Relaxed structures: ZnTiO3

In ZnTiO3, one Zn atom in 6 was replaced by Mg or In. All runs used one cell of 30 atoms, in which the atoms and the lattice relaxed.

ZnTiO3 (P-1), relaxed in PBEsol (VASP):
{"group": "P-1", "cell": {"a": 3.166, "b": 5.813, "c": 6.601, "alpha": 101.58, "beta": 103.87, "gamma": 90.0}, "sites": [["O", "2i", 0.1541, 0.0875, 0.3083], ["O", "2i", 0.1711, 0.5775, 0.3423], ["O", "2i", 0.4923, 0.2558, 0.9845], ["Ti", "2i", 0.0851, 0.7905, 0.1704], ["Zn", "2i", 0.3352, 0.6818, 0.6704]]}

Mg substituting for Zn in ZnTiO3 (P-1), 1 in 6, relaxed in PBEsol (VASP):
30
Lattice="-1.3211 -3.1699 5.6621 -5.0794 -1.5792 -5.7929 6.4006 -4.7494 0.1371" pbc="T T T"
O 0.884 -4.742 -4.21
Zn -3.394 -3.162 -3.941
O -1.426 -3.15 -3.31
O -3.652 -4.749 -2.473
O 2.754 -6.332 -2.329
Mg -1.669 -1.582 -1.865
Zn -1.69 -4.748 -1.837
O 0.435 -7.918 -1.44
O 0.437 -4.748 -1.444
Ti -5.038 -4.752 -1.294
Ti 1.367 -6.333 -1.161
Ti 1.365 -3.165 -1.162
O -1.86 -6.333 -0.532
O -1.857 -3.16 -0.533
O 4.547 -4.755 -0.397
O -4.552 -4.751 0.407
O 1.858 -6.334 0.54
O 1.855 -3.161 0.538
Ti -1.368 -6.331 1.167
Ti -1.368 -3.166 1.161
Ti 5.035 -4.749 1.298
O -0.432 -4.749 1.44
O -0.438 -1.584 1.457
Zn 1.693 -4.749 1.844
Zn 1.687 -7.915 1.851
O -2.747 -3.182 2.349
O 3.651 -4.749 2.482
O 1.429 -6.336 3.32
Zn 3.39 -6.338 3.957
O -0.895 -4.754 4.21

In substituting for Zn in ZnTiO3 (P-1), 1 in 6, spin-polarized, relaxed in PBEsol (VASP):
30
Lattice="-1.3504 -3.1819 5.7366 -5.0844 -1.5902 -5.8468 6.4363 -4.7741 0.1102" pbc="T T T"
O 0.885 -4.769 -4.265
Zn -3.437 -3.205 -4.02
O -1.438 -3.181 -3.352
O -3.638 -4.763 -2.506
O 2.7 -6.367 -2.399
Zn -1.675 -4.807 -1.881
In -1.675 -1.592 -1.875
O 0.451 -7.996 -1.461
O 0.447 -4.737 -1.469
Ti -4.985 -4.759 -1.267
Ti 1.311 -6.364 -1.181
Ti 1.446 -3.198 -1.177
O -1.81 -6.361 -0.557
O -1.867 -3.231 -0.527
O 4.542 -4.736 -0.418
O 1.826 -6.354 0.519
O -4.547 -4.762 0.464
O 1.883 -3.201 0.551
Ti -1.383 -6.362 1.168
Ti -1.37 -3.191 1.199
Ti 5.04 -4.764 1.316
O -0.463 -1.589 1.447
O -0.454 -4.776 1.491
Zn 1.642 -7.928 1.829
Zn 1.685 -4.776 1.861
O -2.779 -3.169 2.393
O 3.669 -4.777 2.517
O 1.45 -6.374 3.326
Zn 3.407 -6.333 3.981
O -0.84 -4.771 4.297
